Relaxed structures: In2O3

In In2O3, every In atom was replaced by Al or Ga. Each began in the structure of In2O3, and the atoms and the lattice relaxed within its symmetry.

In2O3 (Ia-3), relaxed in OFR2 (VASP):
{"group": "Ia-3", "cell": {"a": 10.167}, "sites": [["In", "8b", 0.25, 0.25, 0.25], ["In", "24d", 0, 0.25, 0.4661], ["O", "48e", 0.1099, 0.1545, 0.618]]}

Al2O3 (Ia-3), relaxed in OFR2 (VASP):
{"group": "Ia-3", "cell": {"a": 8.901}, "sites": [["Al", "8b", 0.25, 0.25, 0.25], ["Al", "24d", 0, 0.25, 0.4624], ["O", "48e", 0.1105, 0.1595, 0.6143]]}

Ga2O3 (Ia-3), relaxed in OFR2 (VASP):
{"group": "Ia-3", "cell": {"a": 9.28}, "sites": [["Ga", "8b", 0.25, 0.25, 0.25], ["Ga", "24d", 0, 0.25, 0.4642], ["O", "48e", 0.1105, 0.158, 0.6153]]}
